SrInGaO4 (Imma)

SrInGaO4 was built from SrIn2O4 (Fd-3m) by replacing 50% of the In by Ga in an ordered pattern.

HSE06: hybrid DFT, gave the structure
r2SCAN: meta-GGA DFT, relaxed for itself
MACE-MPA-0: machine-learned potential, relaxed for itself
r2SCAN+D3(BJ)-ATM: meta-GGA DFT, relaxed for itself

Computing times, on virtual CPUs of a shared AMD EPYC server
Method | k-points | One run
HSE06 | 5×5×5 | 48 s on 4 CPUs
r2SCAN | 5×5×5 | 53 s on 1 CPU
r2SCAN+D3(BJ)-ATM | 5×5×5 | 23 s on 1 CPU
r2SCANh | 3×3×3 | 63 s on 1 CPU
MACE-MPA-0 | n/a | under 1 s on 1 CPU
One run is the wall time to compute the 14-atom cell from scratch, at fixed geometry with those k-points, plus any analysis of its bands, orbitals and charges, which differs between methods. Semilocal runs correct the energies, forces and stresses of r2SCANh for a coarse k-mesh, and a single run's time leaves them out.

data_SrInGaO4
_symmetry_space_group_name_H-M 'Imma'
_symmetry_Int_Tables_number 74
_cell_length_a 6.309
_cell_length_b 6.62
_cell_length_c 9.194
_cell_angle_alpha 90
_cell_angle_beta 90
_cell_angle_gamma 90
loop_
_atom_site_label
_atom_site_fract_x
_atom_site_fract_y
_atom_site_fract_z
O1 0.2219 0.75 0.0309
O2 0 0.5494 0.2376
Sr1 0 0.25 0.372
Ga1 0.25 0.25 0.75
In1 0 0 0

Sr has 4 O at 2.28 to 2.34 Å; In has 6 O at 2.19 to 2.21 Å; Ga has 6 O at 2.02 to 2.07 Å.

At 0 K, PBEsol in a DFT program finds no imaginary vibration at the zone centre. Its HSE06 energy of mixing from SrIn2O4 and SrGa2O4 in the Fd-3m structure is +9 meV/atom.

Property | HSE06 | r2SCAN | MACE-MPA-0 | r2SCAN+D3(BJ)-ATM
Band gap (eV) | 3.38 | 2.37 | n/a | 2.41
Formation energy (eV/atom) | −2.023 | −2.198 | −2.131 | −2.232
Volume per atom (Å³) | 13.72 | 13.77 | 14.38 | 13.68
Mean static permittivity | n/a | n/a | n/a | 11.1
Bulk modulus (GPa) | 140 | 138 | 117 | n/a
Harmonic-mean electron mass (m_e) | n/a | 0.297 | n/a | 0.298
Harmonic-mean hole mass (m_e) | n/a | 2.29 | n/a | 2.27
Long-wavelength refractive index | n/a | n/a | n/a | 1.96